Relaxed structures: Cd3Mg2SeTe4

Hydrostatic pressure was applied to Cd3Mg2SeTe4. The atoms and the lattice relaxed at each pressure.

Cd3Mg2SeTe4 (I-4m2), relaxed in AM05 (Quantum ESPRESSO):
{"group": "I-4m2", "cell": {"a": 4.559, "c": 31.58}, "sites": [["Cd", "2b", 0, 0, 0.5], ["Cd", "4e", 0, 0, 0.1051], ["Mg", "4e", 0, 0, 0.2917], ["Se", "2c", 0, 0.5, 0.25], ["Te", "4f", 0, 0.5, 0.0525], ["Te", "4f", 0, 0.5, 0.6576]]}

Cd3Mg2SeTe4 (I-4m2), relaxed in r2SCAN+D3(BJ)-ATM+SOC (our DFT code):
{"group": "I-4m2", "cell": {"a": 4.543, "c": 31.527}, "sites": [["Cd", "2b", 0, 0, 0.5], ["Cd", "4e", 0, 0, 0.1056], ["Mg", "4e", 0, 0, 0.2912], ["Se", "2c", 0, 0.5, 0.25], ["Te", "4f", 0, 0.5, 0.0528], ["Te", "4f", 0, 0.5, 0.6585]]}

Cd3Mg2SeTe4 (I-4m2), at 1 GPa, relaxed in r2SCAN (our DFT code):
{"group": "I-4m2", "cell": {"a": 4.533, "c": 31.396}, "sites": [["Cd", "2b", 0, 0, 0.5], ["Cd", "4e", 0, 0, 0.1057], ["Mg", "4e", 0, 0, 0.2911], ["Se", "2c", 0, 0.5, 0.25], ["Te", "4f", 0, 0.5, 0.0529], ["Te", "4f", 0, 0.5, 0.6586]]}

Cd3Mg2SeTe4 (I-4m2), at 1 GPa, relaxed in PBEsol (our DFT code):
{"group": "I-4m2", "cell": {"a": 4.509, "c": 30.998}, "sites": [["Cd", "2b", 0, 0, 0.5], ["Cd", "4e", 0, 0, 0.1052], ["Mg", "4e", 0, 0, 0.2913], ["Se", "2c", 0, 0.5, 0.25], ["Te", "4f", 0, 0.5, 0.0526], ["Te", "4f", 0, 0.5, 0.6578]]}

Cd3Mg2SeTe4 (I-4m2), at 1 GPa, relaxed in r2SCAN+D3(BJ)-ATM+SOC (our DFT code):
{"group": "I-4m2", "cell": {"a": 4.515, "c": 31.204}, "sites": [["Cd", "2b", 0, 0, 0.5], ["Cd", "4e", 0, 0, 0.1058], ["Mg", "4e", 0, 0, 0.2909], ["Se", "2c", 0, 0.5, 0.25], ["Te", "4f", 0, 0.5, 0.0529], ["Te", "4f", 0, 0.5, 0.6588]]}

Cd3Mg2SeTe4 (I-4m2), at 2 GPa, relaxed in r2SCAN (our DFT code):
{"group": "I-4m2", "cell": {"a": 4.507, "c": 31.081}, "sites": [["Cd", "2b", 0, 0, 0.5], ["Cd", "4e", 0, 0, 0.1059], ["Mg", "4e", 0, 0, 0.2908], ["Se", "2c", 0, 0.5, 0.25], ["Te", "4f", 0, 0.5, 0.0529], ["Te", "4f", 0, 0.5, 0.6589]]}

Cd3Mg2SeTe4 (I-4m2), at 2 GPa, relaxed in PBEsol (our DFT code):
{"group": "I-4m2", "cell": {"a": 4.488, "c": 30.635}, "sites": [["Cd", "2b", 0, 0, 0.5], ["Cd", "4e", 0, 0, 0.1055], ["Mg", "4e", 0, 0, 0.291], ["Se", "2c", 0, 0.5, 0.25], ["Te", "4f", 0, 0.5, 0.0527], ["Te", "4f", 0, 0.5, 0.6582]]}

Cd3Mg2SeTe4 (I-4m2), at 2 GPa, relaxed in r2SCAN+D3(BJ)-ATM+SOC (our DFT code):
{"group": "I-4m2", "cell": {"a": 4.492, "c": 30.882}, "sites": [["Cd", "2b", 0, 0, 0.5], ["Cd", "4e", 0, 0, 0.106], ["Mg", "4e", 0, 0, 0.2906], ["Se", "2c", 0, 0.5, 0.25], ["Te", "4f", 0, 0.5, 0.053], ["Te", "4f", 0, 0.5, 0.6591]]}

Cd3Mg2SeTe4 (I-4m2), at 4 GPa, relaxed in r2SCAN (our DFT code):
{"group": "I-4m2", "cell": {"a": 4.47, "c": 30.427}, "sites": [["Cd", "2b", 0, 0, 0.5], ["Cd", "4e", 0, 0, 0.1063], ["Mg", "4e", 0, 0, 0.2902], ["Se", "2c", 0, 0.5, 0.25], ["Te", "4f", 0, 0.5, 0.0532], ["Te", "4f", 0, 0.5, 0.6596]]}

Cd3Mg2SeTe4 (I-4m2), at 4 GPa, relaxed in PBEsol (our DFT code):
{"group": "I-4m2", "cell": {"a": 4.463, "c": 29.805}, "sites": [["Cd", "2b", 0, 0, 0.5], ["Cd", "4e", 0, 0, 0.1061], ["Mg", "4e", 0, 0, 0.2901], ["Se", "2c", 0, 0.5, 0.25], ["Te", "4f", 0, 0.5, 0.053], ["Te", "4f", 0, 0.5, 0.6592]]}

Cd3Mg2SeTe4 (I-4m2), at 4 GPa, relaxed in AM05 (Quantum ESPRESSO):
{"group": "I-4m2", "cell": {"a": 4.475, "c": 30.072}, "sites": [["Cd", "2b", 0, 0, 0.5], ["Cd", "4e", 0, 0, 0.1062], ["Mg", "4e", 0, 0, 0.2901], ["Se", "2c", 0, 0.5, 0.25], ["Te", "4f", 0, 0.5, 0.0531], ["Te", "4f", 0, 0.5, 0.6593]]}

Cd3Mg2SeTe4 (I-4m2), at 4 GPa, relaxed in r2SCAN+D3(BJ)-ATM+SOC (our DFT code):
{"group": "I-4m2", "cell": {"a": 4.461, "c": 30.179}, "sites": [["Cd", "2b", 0, 0, 0.5], ["Cd", "4e", 0, 0, 0.1065], ["Mg", "4e", 0, 0, 0.29], ["Se", "2c", 0, 0.5, 0.25], ["Te", "4f", 0, 0.5, 0.0532], ["Te", "4f", 0, 0.5, 0.6598]]}
